Trigonal SrMg2SnH8 from first principles

This crystal was modelled from SrMg2FeH8 (P-3m1) by replacing Fe by Sn.

Structure relaxed by PBE in the program GPAW. Also run on that structure: the hybrid HSE03 (VASP). Relaxed separately: the machine-learned potential PET-OMat-S.

Computing times, on virtual CPUs of a shared server
Method | k-points | One run
PBE (GPAW) | 7×7×4 | 78 s on 2 CPUs
TASK (GPAW) | 7×7×4 | 5.4 min on 2 CPUs
HSE03 (VASP) | 4×4×2 | not given
PET-OMat-S | n/a | under 1 s on 1 CPU
One run is the wall time to compute the 12-atom cell from scratch, at fixed geometry with those k-points, plus any analysis of its bands, orbitals and charges, which differs between methods.

An atom moved by 2.4 Å as the cell relaxed, so its bonds may not be those that it was built with. A machine-learned potential finds that this structure, once disturbed, distorts and gains at least 123 meV per atom. The HSE03 k-mesh misses a band edge, which was reached by a step of 0.12 eV along the PBE bands.

Property | Method and value
Band gap (eV) | PBE gives 1.13, HSE03 gives 1.60
Formation energy (eV/atom) | PBE gives 0.074, PET-OMat-S gives 0.062
Volume per atom (Å³) | PBE gives 16.55, PET-OMat-S gives 16.59
Harmonic-mean electron mass (m_e) | PBE gives 0.376

In PBE the gap is indirect; the valence edge is mainly H s and Sn s; the conduction edge is mainly Sn p and Sr d. TASK in the program GPAW disagrees on the band gap, giving 2.57 eV. Local-orbital LDA in the program SIESTA disagrees on the band gap, giving 0.49 eV.

At 0 K, PET-OMat-S finds it unstable, with imaginary vibration at the zone centre (down to 307i cm⁻¹). In PBE it is unstable against its elements.

data_SrMg2SnH8
_symmetry_space_group_name_H-M 'P-3m1'
_symmetry_Int_Tables_number 164
_cell_length_a 5.604
_cell_length_b 5.604
_cell_length_c 7.301
_cell_angle_alpha 90
_cell_angle_beta 90
_cell_angle_gamma 120
loop_
_atom_site_label
_atom_site_fract_x
_atom_site_fract_y
_atom_site_fract_z
H1 0.3106 0.1553 0.249
H2 0.3333 0.6667 0.0869
Mg1 0.6667 0.3333 0.1591
Sn1 0 0 0
Sr1 0 0 0.5